Relaxed structures: CsMgCl3

In CsMgCl3, a fraction x of the Cl atoms was replaced by Br. Every composition used one cell of 15 atoms with 9 of these sites, and the atoms and the lattice relaxed.

CsMgCl3 (R-3m), relaxed in r2SCAN (VASP):
{"group": "R-3m", "cell": {"a": 7.267, "c": 27.033}, "sites": [["Cl", "9e", 0, 0.5, 0], ["Cl", "18h", 0.0232, 0.5116, 0.224], ["Cs", "3a", 0, 0, 0], ["Cs", "6c", 0, 0, 0.2187], ["Mg", "3b", 0, 0, 0.5], ["Mg", "6c", 0, 0, 0.3838]]}

CsMgCl3 (R-3m), relaxed in PBEsol+D3(BJ) (SIESTA):
{"group": "R-3m", "cell": {"a": 7.041, "c": 26.79}, "sites": [["Cl", "9e", 0, 0.5, 0], ["Cl", "18h", 0.0101, 0.5051, 0.2236], ["Cs", "3a", 0, 0, 0], ["Cs", "6c", 0, 0, 0.221], ["Mg", "3b", 0, 0, 0.5], ["Mg", "6c", 0, 0, 0.3854]]}

Cs3Mg3BrCl8 (Cm), relaxed in PBEsol (VASP):
{"group": "Cm", "cell": {"a": 12.531, "b": 7.226, "c": 9.939, "beta": 114.7}, "sites": [["Br", "2a", 0.2727, 0, 0.3282], ["Cl", "2a", 0.0044, 0.5, 0.0028], ["Cl", "2a", 0.2142, 0.5, 0.6702], ["Cl", "4b", 0.0176, 0.2669, 0.3281], ["Cl", "4b", 0.2526, 0.25, 0.9974], ["Cl", "4b", 0.4818, 0.2336, 0.6744], ["Cs", "2a", 0.2208, 0, 0.6641], ["Cs", "2a", 0.2799, 0.5, 0.3419], ["Cs", "2a", 0.498, 0.5, 0.9928], ["Mg", "2a", 0.0019, 0.5, 0.5019], ["Mg", "2a", 0.1182, 0.5, 0.8479], ["Mg", "2a", 0.3859, 0, 0.1506]]}

Cs3Mg3BrCl8 (Cm), relaxed in PBEsol+D3(BJ) (SIESTA):
{"group": "Cm", "cell": {"a": 12.272, "b": 7.076, "c": 9.858, "beta": 114.41}, "sites": [["Br", "2a", 0.2697, 0, 0.3293], ["Cl", "2a", 0.0039, 0.5, 0.0023], ["Cl", "2a", 0.2188, 0.5, 0.6696], ["Cl", "4b", 0.0211, 0.2591, 0.3291], ["Cl", "4b", 0.252, 0.2501, 0.9981], ["Cl", "4b", 0.4786, 0.241, 0.6727], ["Cs", "2a", 0.2223, 0, 0.6683], ["Cs", "2a", 0.2788, 0.5, 0.3376], ["Cs", "2a", 0.4977, 0.5, 0.993], ["Mg", "2a", 0.0019, 0.5, 0.5013], ["Mg", "2a", 0.1167, 0.5, 0.8444], ["Mg", "2a", 0.3869, 0, 0.1543]]}

Cs3Mg3Br5Cl4 (P-1), relaxed in PBEsol (VASP):
{"group": "P-1", "cell": {"a": 7.329, "b": 7.42, "c": 10.127, "alpha": 90.1, "beta": 110.6, "gamma": 119.22}, "sites": [["Br", "1d", 0.5, 0, 0], ["Br", "2i", 0.0435, 0.7791, 0.3282], ["Br", "2i", 0.443, 0.7075, 0.6684], ["Cl", "1c", 0, 0.5, 0], ["Cl", "1e", 0.5, 0.5, 0], ["Cl", "2i", 0.0336, 0.3016, 0.3229], ["Cs", "1a", 0, 0, 0], ["Cs", "2i", 0.4493, 0.217, 0.667], ["Mg", "1g", 0, 0.5, 0.5], ["Mg", "2i", 0.2266, 0.6019, 0.8484]]}

Cs3Mg3Br5Cl4 (P-1), relaxed in PBEsol+D3(BJ) (SIESTA):
{"group": "P-1", "cell": {"a": 7.181, "b": 7.242, "c": 10.027, "alpha": 90.34, "beta": 110.3, "gamma": 119.19}, "sites": [["Br", "1d", 0.5, 0, 0], ["Br", "2i", 0.0491, 0.789, 0.3307], ["Br", "2i", 0.4507, 0.7119, 0.6674], ["Cl", "1c", 0, 0.5, 0], ["Cl", "1e", 0.5, 0.5, 0], ["Cl", "2i", 0.0395, 0.2947, 0.3236], ["Cs", "1a", 0, 0, 0], ["Cs", "2i", 0.4531, 0.2191, 0.6718], ["Mg", "1g", 0, 0.5, 0.5], ["Mg", "2i", 0.2241, 0.601, 0.8444]]}

Cs3Mg3Br7Cl2 (C2/m), relaxed in PBEsol (VASP):
{"group": "C2/m", "cell": {"a": 12.987, "b": 7.537, "c": 10.461, "beta": 115.63}, "sites": [["Br", "2b", 0, 0.5, 0], ["Br", "4e", 0.25, 0.25, 0], ["Br", "8j", 0.0324, 0.2577, 0.3345], ["Cl", "4i", 0.2028, 0.5, 0.6757], ["Cs", "2a", 0, 0, 0], ["Cs", "4i", 0.2179, 0, 0.6684], ["Mg", "2d", 0, 0.5, 0.5], ["Mg", "4i", 0.1108, 0.5, 0.838]]}

Cs3Mg3Br7Cl2 (C2/m), relaxed in PBEsol+D3(BJ) (SIESTA):
{"group": "C2/m", "cell": {"a": 12.647, "b": 7.362, "c": 10.329, "beta": 115.16}, "sites": [["Br", "2b", 0, 0.5, 0], ["Br", "4e", 0.25, 0.25, 0], ["Br", "8j", 0.0351, 0.2503, 0.3354], ["Cl", "4i", 0.2093, 0.5, 0.6738], ["Cs", "2a", 0, 0, 0], ["Cs", "4i", 0.2188, 0, 0.6706], ["Mg", "2d", 0, 0.5, 0.5], ["Mg", "4i", 0.11, 0.5, 0.8346]]}

CsMgBr3 (R-3m), relaxed in PBEsol (VASP):
{"group": "R-3m", "cell": {"a": 7.566, "c": 28.571}, "sites": [["Br", "9e", 0, 0.5, 0], ["Br", "18h", 0.0117, 0.5059, 0.2234], ["Cs", "3a", 0, 0, 0], ["Cs", "6c", 0, 0, 0.2225], ["Mg", "3b", 0, 0, 0.5], ["Mg", "6c", 0, 0, 0.3863]]}

CsMgBr3 (R-3m), relaxed in PBEsol+D3(BJ) (SIESTA):
{"group": "R-3m", "cell": {"a": 7.392, "c": 28.26}, "sites": [["Br", "9e", 0, 0.5, 0], ["Br", "18h", 0.0012, 0.5006, 0.2229], ["Cs", "3a", 0, 0, 0], ["Cs", "6c", 0, 0, 0.2235], ["Mg", "3b", 0, 0, 0.5], ["Mg", "6c", 0, 0, 0.3875]]}
